Relaxed structures: SiSe

In SiSe, a fraction x of the Si atoms was replaced by Ge. Every composition used one cell of 8 atoms with 4 of these sites, and the atoms and the lattice relaxed.

SiSe (P-1), relaxed in rVV10 (our DFT code):
{"group": "P-1", "cell": {"a": 4.009, "b": 4.746, "c": 6.582, "alpha": 109.63, "beta": 90.02, "gamma": 114.95}, "sites": [["Se", "2i", 0.4166, 0.3331, 0.7057], ["Si", "2i", 0.3255, 0.151, 0.0003]]}

SiSe (P-1), relaxed in r2SCAN+D3(BJ) (our DFT code):
{"group": "P-1", "cell": {"a": 3.973, "b": 4.645, "c": 6.709, "alpha": 108.77, "beta": 90.02, "gamma": 115.31}, "sites": [["Se", "2i", 0.4191, 0.3381, 0.7157], ["Si", "2i", 0.3264, 0.1528, 0.0002]]}

SiSe (started in P-1), relaxed in HSE06+D3(BJ) (our DFT code):
{"group": "C2/m", "cell": {"a": 8.401, "b": 3.928, "c": 6.498, "beta": 111.46}, "sites": [["Se", "4i", 0.0828, 0.5, 0.2925], ["Si", "4i", 0.1735, 0.5, 0.9998]]}

SiSe (P-1), relaxed in LDA (CP2K):
{"group": "P-1", "cell": {"a": 3.926, "b": 4.662, "c": 6.434, "alpha": 109.95, "beta": 90.01, "gamma": 114.88}, "sites": [["Se", "2i", 0.4152, 0.3304, 0.7034], ["Si", "2i", 0.3256, 0.1514, 0.0003]]}

GeSe (P-1), relaxed in rVV10 (our DFT code):
{"group": "P-1", "cell": {"a": 4.318, "b": 5.17, "c": 6.225, "alpha": 112.88, "beta": 90.26, "gamma": 114.56}, "sites": [["Ge", "2i", 0.1741, 0.3479, 0.4993], ["Se", "2i", 0.0931, 0.1831, 0.8232]]}

GeSe (P-1), relaxed in r2SCAN+D3(BJ) (our DFT code):
{"group": "P-1", "cell": {"a": 4.201, "b": 4.977, "c": 6.366, "alpha": 110.95, "beta": 90.38, "gamma": 114.89}, "sites": [["Ge", "2i", 0.1749, 0.3495, 0.4996], ["Se", "2i", 0.089, 0.1714, 0.8061]]}

GeSe (P-1), relaxed in LDA (CP2K):
{"group": "P-1", "cell": {"a": 4.116, "b": 4.98, "c": 5.931, "alpha": 111.59, "beta": 94.25, "gamma": 113.03}, "sites": [["Ge", "2i", 0.1761, 0.3492, 0.4996], ["Se", "2i", 0.1265, 0.1833, 0.8307]]}
